Relaxed structures: TaCo4Al5

Films of TaCo4Al5 with (110) faces were cut to different thicknesses. Each has the bulk's composition, and bare surfaces. Indices refer to the conventional cell of the ordered crystal (P4/mmm). The in-plane lattice was held at the bulk's, and all atoms relaxed.

The (110) surface of TaCo4Al5 (P4/mmm), 4.0 Å film, relaxed in r2SCAN:
20
Lattice="15.3752 0 0 0 3.9983 0 0 0 14.9965" pbc="T T F"
Al 2.07 0 6.496
Al 4.866 0 6.478
Al 7.688 0 6.469
Al 10.51 0 6.478
Al 13.305 0 6.496
Co 3.441 1.999 6.515
Co 6.279 1.999 6.544
Co 9.096 1.999 6.544
Co 11.934 1.999 6.515
Ta 0 1.999 6.6
Ta 0 0 8.396
Co 3.441 0 8.482
Co 6.279 0 8.453
Co 9.096 0 8.453
Co 11.934 0 8.482
Al 2.07 1.999 8.501
Al 4.866 1.999 8.519
Al 7.688 1.999 8.528
Al 10.51 1.999 8.519
Al 13.305 1.999 8.501

The (110) surface of TaCo4Al5 (P4/mmm), 4.0 Å film, relaxed in PBEsol:
20
Lattice="15.3569 0 0 0 3.9931 0 0 0 14.9965" pbc="T T F"
Al 4.868 0 6.436
Al 7.678 0 6.42
Al 10.489 0 6.436
Al 2.067 0 6.488
Al 13.29 0 6.488
Co 3.452 1.997 6.535
Co 11.905 1.997 6.535
Ta 0 1.997 6.606
Co 6.277 1.997 6.572
Co 9.08 1.997 6.572
Ta 0 0 8.391
Co 6.277 0 8.425
Co 9.08 0 8.425
Co 3.452 0 8.462
Co 11.905 0 8.462
Al 2.067 1.997 8.509
Al 13.29 1.997 8.509
Al 4.868 1.997 8.56
Al 7.678 1.997 8.576
Al 10.489 1.997 8.56

The (110) surface of TaCo4Al5 (P4/mmm), 6.0 Å film, relaxed in r2SCAN:
30
Lattice="15.3752 0 0 0 3.9983 0 0 0 16.9931" pbc="T T F"
Al 2.055 0 6.447
Al 4.871 0 6.429
Al 7.688 0 6.426
Al 10.504 0 6.429
Al 13.321 0 6.447
Ta 0 1.999 6.567
Co 3.445 1.999 6.568
Co 6.277 1.999 6.579
Co 9.098 1.999 6.579
Co 11.93 1.999 6.568
Ta 0 0 8.497
Co 3.455 0 8.497
Co 6.28 0 8.497
Co 9.096 0 8.497
Co 11.92 0 8.497
Al 2.056 1.999 8.497
Al 4.866 1.999 8.497
Al 7.688 1.999 8.497
Al 10.51 1.999 8.497
Al 13.319 1.999 8.497
Ta 0 1.999 10.426
Co 3.445 1.999 10.425
Co 6.277 1.999 10.414
Co 9.098 1.999 10.414
Co 11.93 1.999 10.425
Al 2.055 0 10.547
Al 13.321 0 10.547
Al 4.871 0 10.564
Al 7.688 0 10.567
Al 10.504 0 10.564

The (110) surface of TaCo4Al5 (P4/mmm), 6.0 Å film, relaxed in PBEsol:
30
Lattice="15.3569 0 0 0 3.9931 0 0 0 16.9931" pbc="T T F"
Al 2.052 0 6.446
Al 4.866 0 6.412
Al 7.678 0 6.416
Al 10.491 0 6.412
Al 13.304 0 6.446
Ta 0 1.997 6.589
Co 3.441 1.997 6.572
Co 6.266 1.997 6.579
Co 9.091 1.997 6.579
Co 11.916 1.997 6.572
Ta 0 0 8.497
Co 3.452 0 8.497
Co 6.271 0 8.497
Co 9.086 0 8.497
Co 11.905 0 8.497
Al 2.059 1.997 8.497
Al 4.862 1.997 8.497
Al 7.678 1.997 8.497
Al 10.495 1.997 8.497
Al 13.298 1.997 8.497
Ta 0 1.997 10.404
Co 3.441 1.997 10.421
Co 6.266 1.997 10.414
Co 9.091 1.997 10.414
Co 11.916 1.997 10.421
Al 2.052 0 10.548
Al 13.304 0 10.548
Al 4.866 0 10.582
Al 7.678 0 10.577
Al 10.491 0 10.582

The (110) surface of TaCo4Al5 (P4/mmm), 8.0 Å film, relaxed in r2SCAN:
40
Lattice="15.3752 0 0 0 3.9983 0 0 0 18.9896" pbc="T T F"
Al 2.084 0 6.43
Al 4.886 0 6.403
Al 7.688 0 6.405
Al 10.489 0 6.403
Al 13.291 0 6.43
Ta 0 1.999 6.578
Co 3.456 1.999 6.558
Co 6.284 1.999 6.588
Co 9.091 1.999 6.588
Co 11.919 1.999 6.558
Ta 0 0 8.444
Co 3.443 0 8.511
Co 6.276 0 8.51
Co 9.099 0 8.51
Co 11.932 0 8.511
Al 2.063 1.999 8.473
Al 4.867 1.999 8.492
Al 7.688 1.999 8.501
Al 10.509 1.999 8.492
Al 13.312 1.999 8.473
Al 2.063 0 10.516
Al 4.867 0 10.497
Al 7.688 0 10.489
Al 10.509 0 10.497
Al 13.312 0 10.516
Ta 0 1.999 10.546
Co 3.443 1.999 10.478
Co 6.276 1.999 10.48
Co 9.099 1.999 10.48
Co 11.932 1.999 10.478
Ta 0 0 12.412
Co 3.456 0 12.431
Co 6.284 0 12.402
Co 9.091 0 12.402
Co 11.919 0 12.431
Al 2.084 1.999 12.559
Al 4.886 1.999 12.586
Al 7.688 1.999 12.584
Al 10.489 1.999 12.586
Al 13.291 1.999 12.559

The (110) surface of TaCo4Al5 (P4/mmm), 8.0 Å film, relaxed in PBEsol:
40
Lattice="15.3569 0 0 0 3.9931 0 0 0 18.9896" pbc="T T F"
Al 2.073 0 6.434
Al 4.877 0 6.387
Al 7.678 0 6.388
Al 10.479 0 6.387
Al 13.284 0 6.434
Ta 0 1.997 6.596
Co 3.448 1.997 6.568
Co 6.275 1.997 6.589
Co 9.082 1.997 6.589
Co 11.909 1.997 6.568
Ta 0 0 8.45
Co 3.438 0 8.508
Co 6.269 0 8.502
Co 9.088 0 8.502
Co 11.919 0 8.508
Al 2.058 1.997 8.482
Al 4.862 1.997 8.5
Al 7.678 1.997 8.507
Al 10.495 1.997 8.5
Al 13.299 1.997 8.482
Al 2.058 0 10.507
Al 4.862 0 10.49
Al 7.678 0 10.483
Al 10.495 0 10.49
Al 13.299 0 10.507
Ta 0 1.997 10.539
Co 3.438 1.997 10.481
Co 6.269 1.997 10.488
Co 9.088 1.997 10.488
Co 11.919 1.997 10.481
Ta 0 0 12.393
Co 3.448 0 12.422
Co 6.275 0 12.401
Co 9.082 0 12.401
Co 11.909 0 12.422
Al 2.073 1.997 12.556
Al 4.877 1.997 12.603
Al 7.678 1.997 12.601
Al 10.479 1.997 12.603
Al 13.284 1.997 12.556
